Relaxed structures: CClN

Hydrostatic pressure was applied to CClN. The atoms and the lattice relaxed at each pressure.

CClN (I4mm), relaxed in LDA (VASP):
{"group": "I4mm", "cell": {"a": 4.747, "c": 5.445}, "sites": [["C", "2a", 0, 0, 0.0361], ["Cl", "2a", 0, 0, 0.7417], ["N", "2a", 0, 0, 0.2499]]}

CClN (I4mm), relaxed in vdW-DF3-opt2 (Quantum ESPRESSO):
{"group": "I4mm", "cell": {"a": 4.897, "c": 5.614}, "sites": [["C", "2a", 0, 0, 0.0363], ["Cl", "2a", 0, 0, 0.7468], ["N", "2a", 0, 0, 0.2446]]}

CClN (I4mm), relaxed in r2SCAN+rVV10 (our DFT code):
{"group": "I4mm", "cell": {"a": 4.933, "c": 5.632}, "sites": [["C", "2a", 0, 0, 0.0361], ["Cl", "2a", 0, 0, 0.7498], ["N", "2a", 0, 0, 0.2418]]}

CClN (I4mm), at 1.5 GPa, relaxed in LDA (VASP):
{"group": "I4mm", "cell": {"a": 4.508, "c": 5.393}, "sites": [["C", "2a", 0, 0, 0.0361], ["Cl", "2a", 0, 0, 0.7398], ["N", "2a", 0, 0, 0.2518]]}

CClN (I4mm), at 1.5 GPa, relaxed in vdW-DF3-opt2 (Quantum ESPRESSO):
{"group": "I4mm", "cell": {"a": 4.612, "c": 5.525}, "sites": [["C", "2a", 0, 0, 0.0365], ["Cl", "2a", 0, 0, 0.7432], ["N", "2a", 0, 0, 0.248]]}

CClN (I4mm), at 1.5 GPa, relaxed in r2SCAN+rVV10 (our DFT code):
{"group": "I4mm", "cell": {"a": 4.628, "c": 5.538}, "sites": [["C", "2a", 0, 0, 0.0363], ["Cl", "2a", 0, 0, 0.7461], ["N", "2a", 0, 0, 0.2454]]}

CClN (I4mm), at 3 GPa, relaxed in LDA (VASP):
{"group": "I4mm", "cell": {"a": 4.379, "c": 5.354}, "sites": [["C", "2a", 0, 0, 0.0361], ["Cl", "2a", 0, 0, 0.7383], ["N", "2a", 0, 0, 0.2533]]}

CClN (I4mm), at 3 GPa, relaxed in vdW-DF3-opt2 (Quantum ESPRESSO):
{"group": "I4mm", "cell": {"a": 4.467, "c": 5.468}, "sites": [["C", "2a", 0, 0, 0.0366], ["Cl", "2a", 0, 0, 0.741], ["N", "2a", 0, 0, 0.2502]]}

CClN (I4mm), at 3 GPa, relaxed in r2SCAN+rVV10 (our DFT code):
{"group": "I4mm", "cell": {"a": 4.481, "c": 5.478}, "sites": [["C", "2a", 0, 0, 0.0364], ["Cl", "2a", 0, 0, 0.7437], ["N", "2a", 0, 0, 0.2476]]}

CClN (I4mm), at 6 GPa, relaxed in HSE06+D3 (VASP):
{"group": "I4mm", "cell": {"a": 4.357, "c": 5.397}, "sites": [["C", "2a", 0, 0, 0.0361], ["Cl", "2a", 0, 0, 0.7417], ["N", "2a", 0, 0, 0.2499]]}

CClN (I4mm), at 6 GPa, relaxed in rVV10 (our DFT code):
{"group": "I4mm", "cell": {"a": 4.307, "c": 5.408}, "sites": [["C", "2a", 0, 0, 0.0368], ["Cl", "2a", 0, 0, 0.7388], ["N", "2a", 0, 0, 0.2521]]}

CClN (I4mm), at 6 GPa, relaxed in r2SCAN+D3(BJ) (our DFT code):
{"group": "I4mm", "cell": {"a": 4.315, "c": 5.399}, "sites": [["C", "2a", 0, 0, 0.0365], ["Cl", "2a", 0, 0, 0.7409], ["N", "2a", 0, 0, 0.2503]]}

CClN (I4mm), at 6 GPa, relaxed in LDA (VASP):
{"group": "I4mm", "cell": {"a": 4.219, "c": 5.294}, "sites": [["C", "2a", 0, 0, 0.0361], ["Cl", "2a", 0, 0, 0.7361], ["N", "2a", 0, 0, 0.2555]]}

CClN (I4mm), at 6 GPa, relaxed in vdW-DF3-opt2 (Quantum ESPRESSO):
{"group": "I4mm", "cell": {"a": 4.291, "c": 5.388}, "sites": [["C", "2a", 0, 0, 0.0367], ["Cl", "2a", 0, 0, 0.7379], ["N", "2a", 0, 0, 0.2532]]}

CClN (I4mm), at 6 GPa, relaxed in r2SCAN+rVV10 (our DFT code):
{"group": "I4mm", "cell": {"a": 4.304, "c": 5.396}, "sites": [["C", "2a", 0, 0, 0.0365], ["Cl", "2a", 0, 0, 0.7406], ["N", "2a", 0, 0, 0.2507]]}
